Relaxed structures: BaMg2Sb2

In BaMg2Sb2, a fraction x of the Sb atoms was replaced by As. Every composition used one cell of 10 atoms with 4 of these sites, and the atoms and the lattice relaxed.

BaMg2Sb2 (C2/m), relaxed in LDA (Quantum ESPRESSO):
{"group": "C2/m", "cell": {"a": 8.152, "b": 4.71, "c": 7.975, "beta": 90.01}, "sites": [["Ba", "2a", 0, 0, 0], ["Mg", "4i", 0.1667, 0.5, 0.625], ["Sb", "4i", 0.1667, 0.5, 0.2654]]}

Ba2Mg4Sb3As (Cm), relaxed in PBEsol (VASP):
{"group": "Cm", "cell": {"a": 17.872, "b": 4.689, "c": 8.119, "beta": 116.96}, "sites": [["As", "2a", 0.3646, 0.5, 0.1972], ["Ba", "2a", 0.496, 0, 0.4899], ["Ba", "2a", 0.4974, 0.5, 0.0045], ["Mg", "2a", 0.1882, 0, 0.5238], ["Mg", "2a", 0.1922, 0.5, 0.023], ["Mg", "2a", 0.3141, 0, 0.9927], ["Mg", "2a", 0.3147, 0.5, 0.4685], ["Sb", "2a", 0.1315, 0, 0.8001], ["Sb", "2a", 0.1332, 0.5, 0.2983], ["Sb", "2a", 0.368, 0, 0.702]]}

Ba2Mg4Sb3As (Cm), relaxed in LDA (Quantum ESPRESSO):
{"group": "Cm", "cell": {"a": 17.686, "b": 4.638, "c": 8.031, "beta": 116.95}, "sites": [["As", "2a", 0.3644, 0.5, 0.197], ["Ba", "2a", 0.496, 0, 0.4898], ["Ba", "2a", 0.4975, 0.5, 0.0045], ["Mg", "2a", 0.1881, 0, 0.5236], ["Mg", "2a", 0.192, 0.5, 0.0229], ["Mg", "2a", 0.3142, 0, 0.9925], ["Mg", "2a", 0.3148, 0.5, 0.469], ["Sb", "2a", 0.1319, 0, 0.8003], ["Sb", "2a", 0.1337, 0.5, 0.2989], ["Sb", "2a", 0.3676, 0, 0.7015]]}

BaMg2SbAs (C2/m), relaxed in LDA (Quantum ESPRESSO):
{"group": "C2/m", "cell": {"a": 17.427, "b": 4.558, "c": 7.915, "beta": 116.73}, "sites": [["As", "4i", 0.1134, 0, 0.4478], ["Ba", "4i", 0.2475, 0.5, 0.7345], ["Mg", "4i", 0.061, 0, 0.7185], ["Mg", "4i", 0.0634, 0.5, 0.2407], ["Sb", "4i", 0.1187, 0.5, 0.953]]}

Ba2Mg4SbAs3 (Cm), relaxed in LDA (Quantum ESPRESSO):
{"group": "Cm", "cell": {"a": 17.231, "b": 4.492, "c": 7.783, "beta": 116.8}, "sites": [["As", "2a", 0.1364, 0, 0.8044], ["As", "2a", 0.3641, 0, 0.698], ["As", "2a", 0.3656, 0.5, 0.1981], ["Ba", "2a", 0.4948, 0.5, 0.988], ["Ba", "2a", 0.4982, 0, 0.5046], ["Mg", "2a", 0.1902, 0.5, 0.0114], ["Mg", "2a", 0.1902, 0, 0.5362], ["Mg", "2a", 0.3134, 0, 0.9831], ["Mg", "2a", 0.3149, 0.5, 0.4789], ["Sb", "2a", 0.1321, 0.5, 0.2972]]}
